Trigonal HgSnCS from first principles

HgSnCS was modelled from HgSnCSe (R3m; itself made from AlAs by substitution) by replacing Se by S.

We optimised the atoms and lattice with plane-wave PBEsol in GPAW, keeping the symmetry. For comparison we relaxed it with the machine-learned potential MACE-MPA-0.

Computing times, on virtual CPUs of a shared server
Method | k-points | One run
PBEsol (GPAW) | 12×12×12 | 3.6 min on 8 CPUs
MACE-MPA-0 | n/a | under 1 s on 1 CPU
One run is the wall time to compute the 4-atom cell from scratch, at fixed geometry with those k-points, plus any analysis of its bands, orbitals and charges, which differs between methods.

Spin-orbit coupling is left out of the properties listed below, though the crystal holds Hg. The formation energy's elemental references include diamond-cubic C and the S8 molecule.

Method | Band gap (eV) | Formation energy (eV/atom) | Volume per atom (Å³) | Bulk modulus (GPa)
PBEsol | 0.02 | 0.383 | 19.76 | n/a
MACE-MPA-0 | n/a | 0.471 | 20.61 | 72

The PBEsol gap is so narrow that the bands may be crossed or inverted. Local-orbital PW91 in the program SIESTA disagrees on the formation energy, giving 0.260 eV/atom.

At 0 K, MACE-MPA-0 finds no imaginary vibration in a supercell of 16 atoms. In PBEsol it is unstable against its elements.

Trigonal, R3m (No. 160, hexagonal axes), with a = 3.698 Å, c = 20.020 Å
C 3a (0, 0, 0.3721)
S 3a (0, 0, 0.8868)
Sn 3a (0, 0, 0.0099)
Hg 3a (0, 0, 0.4811)

Sn has 3 C at 2.21 and 1 S at 2.47 Å; Hg has 1 C at 2.18 and 3 S at 2.58 Å.